Crystal record: Pb4CdS2Se3 (R3m)

This crystal was built from Pb4SnS2Se3 (R3m; itself made from Pb4SnS4Te by substitution) by replacing Sn by Cd.

How was it computed?
We optimised the atoms and lattice with plane-wave r2SCAN in VASP, keeping the symmetry. We then ran HLE16 (VASP) on the result. For comparison we relaxed it with PBEsol (VASP) and the machine-learned potential PET-OMat-S.

Computing times, on virtual CPUs of a shared Intel Xeon server
Method | k-points | One run
r2SCAN (VASP) | 9×9×9 | 3.5 min on 8 CPUs
PBEsol (VASP) | 9×9×9 | 3.8 min on 4 CPUs
HLE16 (VASP) | 9×9×9 | 4.7 min on 2 CPUs
PET-OMat-S | n/a | under 1 s on 1 CPU
One run is the wall time to compute the 10-atom cell from scratch, at fixed geometry with those k-points, plus any analysis of its bands, orbitals and charges, which differs between methods.

Spin-orbit coupling is left out of the properties listed below, though the crystal holds Pb. The formation energy's elemental references include the S8 molecule. HLE16 is the GGA HCTH with its exchange raised by a quarter and its correlation halved, for band gaps.

Where are the atoms?
The crystal is trigonal, R3m (No. 160, hexagonal axes), with a = 4.238 Å, c = 51.956 Å. Its sites are S 3a (0, 0, 0.6974), 3a (0, 0, 0.9053); Se 3a (0, 0, 0.0991), 3a (0, 0, 0.5033), 3a (0, 0, 0.2952); Cd 3a (0, 0, 0.5991); Pb 3a (0, 0, 0.9977), 3a (0, 0, 0.3968), 3a (0, 0, 0.8010), 3a (0, 0, 0.2052). Cd has 3 S at 2.82 and 3 Se at 2.89 Å.

What does the calculation predict?
Band gap (eV): r2SCAN gives 0.81, PBEsol gives 0.35, HLE16 gives 1.52
Formation energy (eV/atom): r2SCAN gives −0.663, PBEsol gives −0.523, PET-OMat-S gives −0.535
Volume per atom (Å³): r2SCAN gives 26.94, PBEsol gives 25.99, PET-OMat-S gives 27.45
Bulk modulus (GPa): PET-OMat-S gives 50
Harmonic-mean hole mass (m_e): r2SCAN gives 0.25, PBEsol gives 0.20

In r2SCAN the gap is nearly direct; the valence edge is mainly Se p, Pb s and S p; the conduction edge is mainly Pb p.

What is known of its stability?
At 0 K, PET-OMat-S finds no imaginary vibration in a supercell of 40 atoms.